Computed properties of NaZr2SbTe2 (R-3m)

NaZr2SbTe2 was derived from NaZr2AsTe2 (R-3m) by replacing As by Sb.

We optimised the atoms and lattice with plane-wave r2SCAN in our DFT code, keeping the symmetry. For comparison we relaxed it with the hybrid HSE06 (our DFT code), PBEsol (our DFT code) and the machine-learned potential MACE-MPA-0.

Computing times, on virtual CPUs of a shared AMD EPYC server
Method | k-points | One run
r2SCAN (our DFT code) | 11×11×11 | 2.2 min on 1 CPU
PBEsol (our DFT code) | 11×11×11 | 85 s on 1 CPU
TPSS (VASP) | 11×11×11 | not given
HSE06 (our DFT code) | 9×9×9 | 42 s on 16 CPUs
MACE-MPA-0 | n/a | under 1 s on 1 CPU
One run is the wall time to compute the 6-atom cell from scratch, at fixed geometry with those k-points, plus any analysis of its bands, orbitals and charges, which differs between methods.

HSE06 tends to make a metal's bands too wide and its moments too large, so a GGA is often nearer to measurement. The density of states is a broadened average over interpolated bands, and can be 20% or more from the value at the Fermi level itself.

The crystal is trigonal (R-3m). Its primitive cell in extended XYZ format, in Å:
6
Lattice="2.0838 3.6092 0 -2.0838 3.6092 0 0 -2.4061 10.9142" pbc="T T T"
Na 0 0 0
Sb 0 2.406 5.457
Zr 0 0 3.889
Zr 0 4.812 7.025
Te 0 0 8.8
Te 0 4.812 2.114

At 0 K, r2SCAN finds no imaginary vibration at the zone centre, though MACE-MPA-0 finds it unstable, with imaginary vibration in a supercell of 24 atoms (down to 33i cm⁻¹).

Formation energy (eV/atom): r2SCAN gives −1.007, HSE06 gives −0.982, PBEsol gives −0.854, MACE-MPA-0 gives −0.846
Volume per atom (Å³): r2SCAN gives 27.36, HSE06 gives 27.02, PBEsol gives 26.45, MACE-MPA-0 gives 27.55
Bulk modulus (GPa): PBEsol gives 50, MACE-MPA-0 gives 41
Density of states at E_F (states/eV per atom): r2SCAN gives 0.36, HSE06 gives 0.29, PBEsol gives 0.36
Shear modulus (GPa): PBEsol gives 24, MACE-MPA-0 gives 19
Debye temperature from elasticity (K): PBEsol gives 222, MACE-MPA-0 gives 197
Highest phonon at Γ (cm⁻¹): r2SCAN gives 211, HSE06 gives 219, PBEsol gives 217, MACE-MPA-0 gives 194

It has no band gap in r2SCAN, and the states at the Fermi level are mainly Zr d. It has none in HSE06 either.